Magnetic moments of CsKCrF5 (Cmcm)

The starting structure is that of Cs2SbF5 (Cmcm), with Sb replaced by Cr, and the Cs on one of its sites replaced by K.

Method
VASP relaxed the atoms and the lattice in PBE+U, with PBE PAW potentials (F, K_sv, Cr_pv, Cs_sv), a 520 eV cutoff, Gaussian smearing of 0.05 eV, U = 3.7 eV on Cr d and 4×4×4 k-points along the computed cell's own vectors. r2SCAN was run once at that geometry, with no U, from the same starting spins. Its potential for Cr has the 3p shell in the core. The spins are collinear and spin–orbit coupling is left out, so no moment has an orbital part. An atom's moment is the part within a sphere round it, so the atoms' moments needn't add up to the cell's. In a test, such moments on V to Ni lay typically 0.2 to 0.4 μB from measured ordered moments. In a test, a search of spin orders like the one below ended with antiparallel spins for three in four known antiferromagnets, and with parallel ones for seven in eight ferromagnets.

Computing times, on virtual CPUs of a shared server
Method | k-points | Work | Runs | Total CPU time
PBE+U (VASP) | 4×4×4 | 1 cell of 16 atoms, relaxed | 3 | 98 min
r2SCAN (VASP) | 4×4×4 | 1 cell of 16 atoms, fixed geometry | 1 | 79 min
A total includes any relaxation, mostly from another method's geometry, and further runs for band edges, spin states, other properties or references, whose cells and meshes can differ.

The PBE+U formation energy is against the pure elements, each relaxed by the same method but with no U on Cr. It includes the fitted corrections of Wang et al. (2021) that the Materials Project uses: −0.462 eV for each F and −1.999 eV for each Cr. In a test on known compounds, such values lay typically 0.05 eV per atom from measured enthalpies, and over 0.18 in one case of ten. It doesn't show whether the crystal is stable against other compounds.

Structure
The crystal is orthorhombic, Cmcm (No. 63), with a = 6.162 Å, b = 15.100 Å, c = 6.532 Å. These and the sites are of the conventional cell, and the computed one has 16 atoms.

Element | Site | Position | Spin moment in PBE+U (μB) | Spin moment in r2SCAN (μB)
F | 16h | 0.2226, 0.0980, 0.0456 | 0.01 | 0.02
F | 4c | 0, 0.2355, 1/4 | 0.00 | 0.01
K | 4c | 0, 0.4563, 1/4 | 0.00 | 0.00
Cr | 4c | 0, 0.1105, 1/4 | 2.89 | 2.84
Cs | 4c | 0, 0.2429, 3/4 | 0.00 | 0.00

Results
Property | Method and value
Net spin moment of the 16-atom cell | PBE+U gives 6.00 μB, r2SCAN gives 6.01 μB
Formation energy | PBE+U gives −3.038 eV/atom
Volume | PBE+U gives 18.99 Å³ per atom

In PBE+U the state given has parallel spins, and a gap at the computed k-points. Its spins started with sizes of 4 μB on Cr. The crystal was first relaxed from a start with parallel spins, and one other pattern of signs was then tried at that geometry. The first state is the one given. The other had antiparallel spins that cancel, and lay within 1 meV per atom of Cr of it, above or below. So small a difference leaves the true order open. The relaxation kept the symmetry of the atoms and their starting spins. Any distortions of under 0.02 Å were then averaged out.